Orthorhombic BaMnPd3B from first principles

The starting structure is that of BaPd4B (Pnma), with the Pd on one of its sites replaced by Mn.

Method
VASP relaxed the atoms and the lattice in PBE, with PBE PAW potentials (B, Mn_pv, Pd, Ba_sv_GW), a 520 eV cutoff, Gaussian smearing of 0.1 eV and 4×5×2 k-points along the computed cell's own vectors. The spins are collinear and spin–orbit coupling is left out, so no moment has an orbital part. An atom's moment is the part within a sphere round it, so the atoms' moments needn't add up to the cell's. In a test, such moments on V to Ni lay typically 0.2 to 0.4 μB from measured ordered moments. In a test, a search of spin orders like the one below ended with antiparallel spins for three in four known antiferromagnets, and with parallel ones for seven in eight ferromagnets.

Computing times, on virtual CPUs of a shared server
Method | k-points | Work | Runs | Total CPU time
PBE (VASP) | 4×5×2 | 1 cell of 24 atoms, relaxed | 7 | 6.6 h
A total includes any relaxation, mostly from another method's geometry, and further runs for band edges, spin states, other properties or references, whose cells and meshes can differ.

The PBE formation energy is against the pure elements, each relaxed by the same method, and has no fitted corrections. In a test on known compounds, such values lay typically 0.05 eV per atom from measured enthalpies, and over 0.18 in one case of ten. It doesn't show whether the crystal is stable against other compounds.

Structure
The crystal is orthorhombic (Pnma). Its 24-atom cell in extended XYZ format, in Å:
24
Lattice="6.0896 0 0 0 5.9945 0 0 0 11.9169" pbc="T T T"
B 0.532 1.499 11.499
B 3.577 1.499 6.376
B 5.558 4.496 0.418
B 2.513 4.496 5.541
Mn 0.647 1.499 9.138
Mn 3.691 1.499 8.737
Mn 5.443 4.496 2.779
Mn 2.398 4.496 3.18
Pd 2.582 1.499 11.057
Pd 5.626 1.499 6.819
Pd 3.508 4.496 0.86
Pd 0.463 4.496 5.098
Pd 2.062 0.063 7.002
Pd 5.107 2.934 10.874
Pd 4.027 3.06 4.915
Pd 0.982 5.931 1.043
Pd 4.027 5.931 4.915
Pd 0.982 3.06 1.043
Pd 2.062 2.934 7.002
Pd 5.107 0.063 10.874
Ba 1.085 1.499 4.131
Ba 4.13 1.499 1.828
Ba 5.005 4.496 7.786
Ba 1.96 4.496 10.089

Spin moments in μB, in the same order of atoms:
PBE: 0.00 0.00 0.00 0.00 3.82 −3.82 −3.82 3.82 0.01 −0.01 −0.01 0.01 −0.02 0.02 0.02 −0.02 0.02 −0.02 −0.02 0.02 0.00 0.00 0.00 0.00

Results
Property | Method and value
Net spin moment of the 24-atom cell | PBE gives 0.00 μB
Formation energy | PBE gives −0.304 eV/atom
Volume | PBE gives 18.13 Å³ per atom

In PBE the state given has antiparallel spins that cancel, and no gap or one of under 0.1 eV. Its spins started with sizes of 4 μB on Mn. The crystal was first relaxed from a start with parallel spins, and two other patterns of signs were then tried at that geometry. The lower lay 25 meV per atom of Mn below the first state, so it was relaxed in its turn and is the one given. The first had parallel spins, with a net moment of 16.39 μB for this cell. An order that wasn't tried may lie lower. The relaxation kept the symmetry of the atoms and their starting spins. Any distortions of under 0.02 Å were then averaged out.